Relaxed structures: YAgAl

In YAgAl, every Al atom was replaced by Zn, Ga or Sn. Each began in the structure of YAgAl, and the atoms and the lattice relaxed within its symmetry.

YAgAl (P-6m2), relaxed in optB86b-vdW (VASP):
{"group": "P-6m2", "cell": {"a": 4.609, "c": 6.93}, "sites": [["Ag", "2h", "1/3", "2/3", 0.2443], ["Al", "2i", "2/3", "1/3", 0.2728], ["Y", "1a", 0, 0, 0], ["Y", "1b", 0, 0, 0.5]]}

YAgZn (P-6m2), unstable to distortion according to a learned potential, relaxed in PBEsol (our DFT code):
{"group": "P-6m2", "cell": {"a": 4.515, "c": 3.45}, "sites": [["Ag", "1d", "1/3", "2/3", 0.5], ["Y", "1a", 0, 0, 0], ["Zn", "1f", "2/3", "1/3", 0.5]]}

YAgZn (P-6m2), unstable to distortion according to a learned potential, relaxed in optB86b-vdW (VASP):
{"group": "P-6m2", "cell": {"a": 4.549, "c": 3.464}, "sites": [["Ag", "1d", "1/3", "2/3", 0.5], ["Y", "1a", 0, 0, 0], ["Zn", "1f", "2/3", "1/3", 0.5]]}

YAgGa (P-6m2), relaxed in PBEsol (our DFT code):
{"group": "P-6m2", "cell": {"a": 4.53, "c": 6.873}, "sites": [["Ag", "2h", "1/3", "2/3", 0.242], ["Ga", "2i", "2/3", "1/3", 0.2785], ["Y", "1a", 0, 0, 0], ["Y", "1b", 0, 0, 0.5]]}

YAgGa (P-6m2), relaxed in optB86b-vdW (VASP):
{"group": "P-6m2", "cell": {"a": 4.561, "c": 6.891}, "sites": [["Ag", "2h", "1/3", "2/3", 0.2418], ["Ga", "2i", "2/3", "1/3", 0.278], ["Y", "1a", 0, 0, 0], ["Y", "1b", 0, 0, 0.5]]}

YAgSn (P-6m2), relaxed in PBEsol (our DFT code):
{"group": "P-6m2", "cell": {"a": 4.656, "c": 7.318}, "sites": [["Ag", "2h", "1/3", "2/3", 0.2001], ["Sn", "2i", "2/3", "1/3", 0.2742], ["Y", "1a", 0, 0, 0], ["Y", "1b", 0, 0, 0.5]]}

YAgSn (P-6m2), relaxed in optB86b-vdW (VASP):
{"group": "P-6m2", "cell": {"a": 4.688, "c": 7.359}, "sites": [["Ag", "2h", "1/3", "2/3", 0.1993], ["Sn", "2i", "2/3", "1/3", 0.2754], ["Y", "1a", 0, 0, 0], ["Y", "1b", 0, 0, 0.5]]}

YAgZn (P-6m2), held on the lattice of YAgAl, relaxed in r2SCAN (our DFT code):
{"group": "P-6m2", "cell": {"a": 4.618, "c": 3.507}, "sites": [["Ag", "1d", "1/3", "2/3", 0.5], ["Y", "1a", 0, 0, 0], ["Zn", "1f", "2/3", "1/3", 0.5]]}

YAgZn (P-6m2), held on the lattice of YAgAl, relaxed in PBEsol (our DFT code):
{"group": "P-6m2", "cell": {"a": 4.581, "c": 3.454}, "sites": [["Ag", "1d", "1/3", "2/3", 0.5], ["Y", "1a", 0, 0, 0], ["Zn", "1f", "2/3", "1/3", 0.5]]}

YAgZn (P-6m2), held on the lattice of YAgAl, relaxed in optB86b-vdW (VASP):
{"group": "P-6m2", "cell": {"a": 4.609, "c": 3.466}, "sites": [["Ag", "1d", "1/3", "2/3", 0.5], ["Y", "1a", 0, 0, 0], ["Zn", "1f", "2/3", "1/3", 0.5]]}
